Relaxed structures: MgBr2

In strained MgBr2, one Br atom in 18 was replaced by S, Se or Te. All runs used one cell of 27 atoms, in which the atoms and the lattice normal to the strained plane relaxed.

S substituting for Br in MgBr2 (P-3m1), under -0.5% of biaxial strain in the (0001) plane, 1 in 18, spin-polarized, relaxed in PBE+D3(BJ) (VASP):
{"group": "R3m", "cell": {"a": 11.385, "c": 18.7}, "sites": [["Br", "3a", 0, 0, 0.6368], ["Br", "3a", 0, 0, 0.9705], ["Br", "9b", 0.2211, 0.1105, 0.4744], ["Br", "9b", 0.2216, 0.4432, 0.8082], ["Br", "9b", 0.2221, 0.111, 0.8085], ["Br", "18c", 0.0015, 0.3336, 0.6376], ["Mg", "9b", 0.1071, 0.5535, 0.8911], ["Mg", "9b", 0.1108, 0.5554, 0.2227], ["Mg", "9b", 0.111, 0.5555, 0.5563], ["S", "3a", 0, 0, 0.2835]]}

Se substituting for Br in MgBr2 (P-3m1), under -0.5% of biaxial strain in the (0001) plane, 1 in 18, spin-polarized, relaxed in PBE+D3(BJ) (VASP):
{"group": "R3m", "cell": {"a": 11.385, "c": 18.653}, "sites": [["Br", "3a", 0, 0, 0.6355], ["Br", "3a", 0, 0, 0.9703], ["Br", "9b", 0.2209, 0.1105, 0.4729], ["Br", "9b", 0.2216, 0.1108, 0.8075], ["Br", "9b", 0.222, 0.111, 0.1426], ["Br", "18c", 0.0037, 0.3335, 0.6375], ["Mg", "9b", 0.1035, 0.5517, 0.8913], ["Mg", "9b", 0.1106, 0.5553, 0.2216], ["Mg", "9b", 0.1111, 0.2222, 0.8893], ["Se", "3a", 0, 0, 0.2938]]}

Te substituting for Br in MgBr2 (P-3m1), under -0.5% of biaxial strain in the (0001) plane, 1 in 18, spin-polarized, relaxed in PBE+D3(BJ) (VASP):
{"group": "R3m", "cell": {"a": 11.385, "c": 19.188}, "sites": [["Br", "3a", 0, 0, 0.6349], ["Br", "3a", 0, 0, 0.9671], ["Br", "9b", 0.2214, 0.4427, 0.8073], ["Br", "9b", 0.2216, 0.4432, 0.1439], ["Br", "9b", 0.2219, 0.4438, 0.4755], ["Br", "18c", 0.0003, 0.3325, 0.9679], ["Mg", "9b", 0.1098, 0.2197, 0.22], ["Mg", "9b", 0.1107, 0.5554, 0.2225], ["Mg", "9b", 0.1111, 0.2222, 0.8879], ["Te", "3a", 0, 0, 0.3194]]}
